Computed properties of Sr3Au2Ge2 (C2/m)

The starting structure is a calculated one from the Alexandria database (agm005557309).

The geometry is from r2SCAN (VASP, 500 eV cutoff) under symmetry constraints. Values from PBEsol (GPAW) and the machine-learned potential PET-OMAD-S follow a separate relaxation.

Computing times, on virtual CPUs of a shared Intel Xeon server
Method | k-points | One run
r2SCAN (VASP) | 9×9×6 | not given
r2SCAN (GPAW) | 9×9×6 | 15 min on 8 CPUs
PBEsol (GPAW) | 9×9×6 | 4.3 min on 8 CPUs
PET-OMAD-S | n/a | under 1 s on 1 CPU
One run is the wall time to compute the 7-atom cell from scratch, at fixed geometry with those k-points, plus any analysis of its bands, orbitals and charges, which differs between methods.

The density of states is a broadened average over interpolated bands, and can be 20% or more from the value at the Fermi level itself.

The crystal is monoclinic (C2/m). Its primitive cell in JSON:
{"lattice_angstrom": [[5.676, -2.3546, 0.0018], [5.676, 2.3546, 0.0018], [-2.6365, 0.0, 7.2992]], "species": ["Ge", "Ge", "Sr", "Sr", "Sr", "Au", "Au"], "fractional": [[0.4677, 0.4677, 0.6424], [0.5323, 0.5323, 0.3576], [0.0, 0.0, 0.0], [0.1778, 0.1778, 0.643], [0.8222, 0.8222, 0.357], [0.3191, 0.3191, 0.0807], [0.6809, 0.6809, 0.9193]]}

Method | Formation energy (eV/atom) | Volume per atom (Å³) | Bulk modulus (GPa) | Density of states at E_F (states/eV per atom)
r2SCAN | −0.743 | 27.88 | n/a | 0.45
PBEsol | −0.663 | 27.21 | n/a | 0.48
PET-OMAD-S | −0.663 | 27.03 | 44 | n/a

It has no band gap in r2SCAN.

At 0 K, PET-OMAD-S finds no imaginary vibration in a supercell of 56 atoms.